Crystal record: RbNdFe4As4 (P4/mmm)

The starting structure is that of RbCaFe4As4 (P4/mmm), with Ca replaced by Nd.

Method
VASP relaxed the atoms and the lattice in PBE, with PBE PAW potentials (Fe_pv, As, Rb_sv, Nd_3), a 520 eV cutoff, Gaussian smearing of 0.1 eV and 7×7×2 k-points along the computed cell's own vectors. The spins are collinear and spin–orbit coupling is left out, so no moment has an orbital part. An atom's moment is the part within a sphere round it, so the atoms' moments needn't add up to the cell's. In a test, such moments on V to Ni lay typically 0.2 to 0.4 μB from measured ordered moments. In a test, a search of spin orders like the one below ended with antiparallel spins for three in four known antiferromagnets, and with parallel ones for seven in eight ferromagnets.

Computing times, on virtual CPUs of a shared Intel Xeon server
Method | k-points | Work | Runs | Total CPU time
PBE (VASP) | 7×7×2 | 1 cell of 10 atoms, relaxed | 12 | 2.8 h
A total includes any relaxation, mostly from another method's geometry, and further runs for band edges, spin states, other properties or references, whose cells and meshes can differ.

The 4f electrons of Nd are frozen in the core, as in Nd³⁺, so no computed moment includes theirs. By Hund's rules the free ion has 3.27 μB, from spin and orbit together, and a crystal's field can lower that. The PBE formation energy is against the pure elements, each relaxed by the same method, and has no fitted corrections. In a test on known compounds, such values lay typically 0.05 eV per atom from measured enthalpies, and over 0.18 in one case of ten. It doesn't show whether the crystal is stable against other compounds.

Structure
The crystal is tetragonal (P4/mmm). Its 10-atom cell in POSCAR format:
RbNdFe4As4
1.0
3.9839 0 0
0 3.9839 0
0 0 12.2826
Fe As Rb Nd
4 4 1 1
Direct
0.5 0 0.7843
0 0.5 0.7843
0.5 0 0.2157
0 0.5 0.2157
0 0 0.6821
0 0 0.3179
0.5 0.5 0.8796
0.5 0.5 0.1204
0.5 0.5 0.5
0 0 0

Spin moments in μB, without the 4f electrons of Nd, in the same order of atoms:
PBE: 1.24 −1.24 −1.24 1.24 0.00 0.00 0.00 0.00 0.00 0.00

Results
Net spin moment of the 10-atom cell, without the 4f electrons of Nd: PBE gives 0.00 μB
Formation energy: PBE gives −0.444 eV/atom
Volume: PBE gives 19.49 Å³ per atom

In PBE the state given has antiparallel spins that cancel, and no gap or one of under 0.1 eV. Its spins started with sizes of 3 μB on Fe. The crystal was first relaxed from a start with parallel spins, and two other patterns of signs were then tried at that geometry. The lower lay 1 meV per atom of Fe below the first state, so it was relaxed in its turn and is the one given. The first had no atom with a moment of 0.1 μB or more, with a net moment of 0.00 μB for this cell. So small a difference leaves the true order open. The relaxation kept the symmetry of the atoms and their starting spins. Any distortions of under 0.02 Å were then averaged out.